Relaxed structures: HgGa2Se2

In HgGa2Se2, a fraction x of the Ga atoms was replaced by Al. Every composition used one cell of 10 atoms with 4 of these sites, and the atoms and the lattice relaxed.

HgGa2Se2 (C2/m), relaxed in PBEsol (our DFT code):
{"group": "C2/m", "cell": {"a": 6.466, "b": 3.738, "c": 11.083, "beta": 101.25}, "sites": [["Ga", "4i", 0.0372, 0.5, 0.6116], ["Hg", "2a", 0, 0, 0], ["Se", "4i", 0.24, 0, 0.7202]]}

HgAlGaSe2 (C2/m), relaxed in LDA (SIESTA):
{"group": "C2/m", "cell": {"a": 21.609, "b": 3.713, "c": 6.428, "beta": 95.7}, "sites": [["Al", "4i", 0.1883, 0.5, 0.2246], ["Ga", "4i", 0.1967, 0, 0.7399], ["Hg", "2a", 0, 0, 0], ["Hg", "2d", 0, 0.5, 0.5], ["Se", "4i", 0.1358, 0.5, 0.875], ["Se", "4i", 0.1385, 0, 0.3842]]}
